Relaxed structures: Pb5SnS5Te

In Pb5SnS5Te, one Sn atom in 4 was replaced by Al, Ag or Bi. All runs used one cell of 48 atoms, in which the atoms and the lattice relaxed.

Pb5SnS5Te (P3m1), relaxed in rVV10:
{"group": "P3m1", "cell": {"a": 4.202, "c": 22.92}, "sites": [["Pb", "1a", 0, 0, 0.0199], ["Pb", "1a", 0, 0, 0.1829], ["Pb", "1a", 0, 0, 0.3459], ["Pb", "1a", 0, 0, 0.6941], ["Pb", "1a", 0, 0, 0.8569], ["S", "1b", "1/3", "2/3", 0.2527], ["S", "1b", "1/3", "2/3", 0.9266], ["S", "1c", "2/3", "1/3", 0.0896], ["S", "1c", "2/3", "1/3", 0.4161], ["S", "1c", "2/3", "1/3", 0.7636], ["Sn", "1a", 0, 0, 0.5053], ["Te", "1b", "1/3", "2/3", 0.588]]}

Al substituting for Sn in Pb5SnS5Te (P3m1), 1 in 4, relaxed in r2SCAN+rVV10 (doubtful: the cells may differ in a second way, such as a distortion that only some of them made, so their differences needn't come from the stated change):
{"group": "P3m1", "cell": {"a": 8.104, "c": 23.582}, "sites": [["Al", "1a", 0, 0, 0.4538], ["Pb", "1a", 0, 0, 0.01], ["Pb", "1a", 0, 0, 0.1701], ["Pb", "1a", 0, 0, 0.326], ["Pb", "1a", 0, 0, 0.6915], ["Pb", "1a", 0, 0, 0.8502], ["Pb", "3d", 0.0001, 0.5, 0.8468], ["Pb", "3d", 0.0007, 0.5003, 0.0089], ["Pb", "3d", 0.0032, 0.5016, 0.3383], ["Pb", "3d", 0.5, 0.0001, 0.6846], ["Pb", "3d", 0.501, 0.002, 0.1718], ["S", "1b", "1/3", "2/3", 0.0753], ["S", "1b", "1/3", "2/3", 0.4003], ["S", "1b", "1/3", "2/3", 0.7486], ["S", "1c", "2/3", "1/3", 0.2382], ["S", "1c", "2/3", "1/3", 0.9124], ["S", "3d", 0.166, 0.332, 0.9427], ["S", "3d", 0.1694, 0.3388, 0.2702], ["S", "3d", 0.3145, 0.1573, 0.4449], ["S", "3d", 0.3311, 0.1656, 0.7807], ["S", "3d", 0.332, 0.166, 0.1056], ["Sn", "3d", 0.0245, 0.5122, 0.5085], ["Te", "1c", "2/3", "1/3", 0.5744], ["Te", "3d", 0.1606, 0.3211, 0.6019]]}

Al substituting for Sn in Pb5SnS5Te (P3m1), 1 in 4, relaxed in rVV10:
{"group": "P3m1", "cell": {"a": 8.37, "c": 22.991}, "sites": [["Al", "1a", 0, 0, 0.4577], ["Pb", "1a", 0, 0, 0.0078], ["Pb", "1a", 0, 0, 0.1672], ["Pb", "1a", 0, 0, 0.3226], ["Pb", "1a", 0, 0, 0.6902], ["Pb", "1a", 0, 0, 0.8481], ["Pb", "3d", 0.0048, 0.5024, 0.0119], ["Pb", "3d", 0.0064, 0.5032, 0.6865], ["Pb", "3d", 0.0077, 0.5038, 0.3415], ["Pb", "3d", 0.5021, 0.0042, 0.8492], ["Pb", "3d", 0.5028, 0.0057, 0.1753], ["S", "1b", "1/3", "2/3", 0.0856], ["S", "1b", "1/3", "2/3", 0.4104], ["S", "1b", "1/3", "2/3", 0.7583], ["S", "1c", "2/3", "1/3", 0.2483], ["S", "1c", "2/3", "1/3", 0.9221], ["S", "3d", 0.167, 0.334, 0.9383], ["S", "3d", 0.1733, 0.3465, 0.267], ["S", "3d", 0.3035, 0.1517, 0.4376], ["S", "3d", 0.3327, 0.1664, 0.1017], ["S", "3d", 0.3329, 0.1664, 0.7755], ["Sn", "3d", 0.0135, 0.5067, 0.5074], ["Te", "1c", "2/3", "1/3", 0.5825], ["Te", "3d", 0.1604, 0.3209, 0.5964]]}

Ag substituting for Sn in Pb5SnS5Te (P3m1), 1 in 4, relaxed in r2SCAN+rVV10:
{"group": "P3m1", "cell": {"a": 8.24, "c": 22.432}, "sites": [["Ag", "1a", 0, 0, 0.5013], ["Pb", "1a", 0, 0, 0.0186], ["Pb", "1a", 0, 0, 0.1846], ["Pb", "1a", 0, 0, 0.3518], ["Pb", "1a", 0, 0, 0.6896], ["Pb", "1a", 0, 0, 0.8533], ["Pb", "3d", 0.0002, 0.5001, 0.1842], ["Pb", "3d", 0.0008, 0.5004, 0.0195], ["Pb", "3d", 0.007, 0.5035, 0.6901], ["Pb", "3d", 0.5006, 0.0012, 0.8548], ["Pb", "3d", 0.5006, 0.0012, 0.3488], ["S", "1b", "1/3", "2/3", 0.0938], ["S", "1b", "1/3", "2/3", 0.4221], ["S", "1b", "1/3", "2/3", 0.7647], ["S", "1c", "2/3", "1/3", 0.2589], ["S", "1c", "2/3", "1/3", 0.9288], ["S", "3d", 0.1675, 0.3351, 0.9247], ["S", "3d", 0.1678, 0.3355, 0.254], ["S", "3d", 0.3292, 0.1646, 0.4197], ["S", "3d", 0.3298, 0.1649, 0.7603], ["S", "3d", 0.3326, 0.1663, 0.0893], ["Sn", "3d", 0.0033, 0.5016, 0.5075], ["Te", "1c", "2/3", "1/3", 0.5884], ["Te", "3d", 0.1624, 0.3248, 0.584]]}

Ag substituting for Sn in Pb5SnS5Te (P3m1), 1 in 4, relaxed in rVV10:
{"group": "P3m1", "cell": {"a": 8.385, "c": 22.59}, "sites": [["Ag", "1a", 0, 0, 0.5017], ["Pb", "1a", 0, 0, 0.0191], ["Pb", "1a", 0, 0, 0.1848], ["Pb", "1a", 0, 0, 0.352], ["Pb", "1a", 0, 0, 0.6915], ["Pb", "1a", 0, 0, 0.8544], ["Pb", "3d", 0.0013, 0.5006, 0.1823], ["Pb", "3d", 0.0059, 0.5029, 0.6891], ["Pb", "3d", 0.5001, 0.0003, 0.018], ["Pb", "3d", 0.5002, 0.0004, 0.8536], ["Pb", "3d", 0.5011, 0.0021, 0.3464], ["S", "1b", "1/3", "2/3", 0.0926], ["S", "1b", "1/3", "2/3", 0.4204], ["S", "1b", "1/3", "2/3", 0.7643], ["S", "1c", "2/3", "1/3", 0.2573], ["S", "1c", "2/3", "1/3", 0.9279], ["S", "3d", 0.1674, 0.3347, 0.9268], ["S", "3d", 0.1676, 0.3353, 0.2553], ["S", "3d", 0.3313, 0.1657, 0.4206], ["S", "3d", 0.3319, 0.1659, 0.7629], ["S", "3d", 0.3333, 0.1666, 0.091], ["Sn", "3d", 0.0039, 0.502, 0.5058], ["Te", "1c", "2/3", "1/3", 0.5883], ["Te", "3d", 0.1613, 0.3225, 0.5855]]}

Bi substituting for Sn in Pb5SnS5Te (P3m1), 1 in 4, relaxed in r2SCAN+rVV10:
{"group": "P3m1", "cell": {"a": 8.244, "c": 22.88}, "sites": [["Bi", "1a", 0, 0, 0.504], ["Pb", "1a", 0, 0, 0.0228], ["Pb", "1a", 0, 0, 0.185], ["Pb", "1a", 0, 0, 0.3446], ["Pb", "1a", 0, 0, 0.6958], ["Pb", "1a", 0, 0, 0.8601], ["Pb", "3d", 0.0018, 0.5009, 0.8584], ["Pb", "3d", 0.0023, 0.5011, 0.1829], ["Pb", "3d", 0.501, 0.0019, 0.0208], ["Pb", "3d", 0.5011, 0.0021, 0.3453], ["Pb", "3d", 0.5016, 0.0032, 0.6955], ["S", "1b", "1/3", "2/3", 0.0856], ["S", "1b", "1/3", "2/3", 0.4058], ["S", "1b", "1/3", "2/3", 0.7598], ["S", "1c", "2/3", "1/3", 0.2463], ["S", "1c", "2/3", "1/3", 0.9236], ["S", "3d", 0.1667, 0.3335, 0.9276], ["S", "3d", 0.167, 0.3341, 0.2551], ["S", "3d", 0.3253, 0.1626, 0.4191], ["S", "3d", 0.3325, 0.1663, 0.0915], ["S", "3d", 0.3337, 0.1669, 0.7633], ["Sn", "3d", 0.0018, 0.5009, 0.5045], ["Te", "1c", "2/3", "1/3", 0.5815], ["Te", "3d", 0.1669, 0.3339, 0.5866]]}

Bi substituting for Sn in Pb5SnS5Te (P3m1), 1 in 4, relaxed in rVV10:
{"group": "P3m1", "cell": {"a": 8.403, "c": 22.941}, "sites": [["Bi", "1a", 0, 0, 0.503], ["Pb", "1a", 0, 0, 0.0203], ["Pb", "1a", 0, 0, 0.1821], ["Pb", "1a", 0, 0, 0.3421], ["Pb", "1a", 0, 0, 0.6943], ["Pb", "1a", 0, 0, 0.858], ["Pb", "3d", 0.0005, 0.5003, 0.8579], ["Pb", "3d", 0.0014, 0.5007, 0.3446], ["Pb", "3d", 0.5, 0.0001, 0.1825], ["Pb", "3d", 0.5001, 0.0003, 0.0204], ["Pb", "3d", 0.5008, 0.0016, 0.6951], ["S", "1b", "1/3", "2/3", 0.0893], ["S", "1b", "1/3", "2/3", 0.4123], ["S", "1b", "1/3", "2/3", 0.7634], ["S", "1c", "2/3", "1/3", 0.2512], ["S", "1c", "2/3", "1/3", 0.9267], ["S", "3d", 0.1667, 0.3333, 0.9278], ["S", "3d", 0.1672, 0.3345, 0.2549], ["S", "3d", 0.3264, 0.1632, 0.4183], ["S", "3d", 0.3321, 0.1661, 0.0916], ["S", "3d", 0.3334, 0.1667, 0.7635], ["Sn", "3d", 0.5012, 0.0024, 0.5032], ["Te", "1c", "2/3", "1/3", 0.586], ["Te", "3d", 0.1673, 0.3346, 0.5862]]}
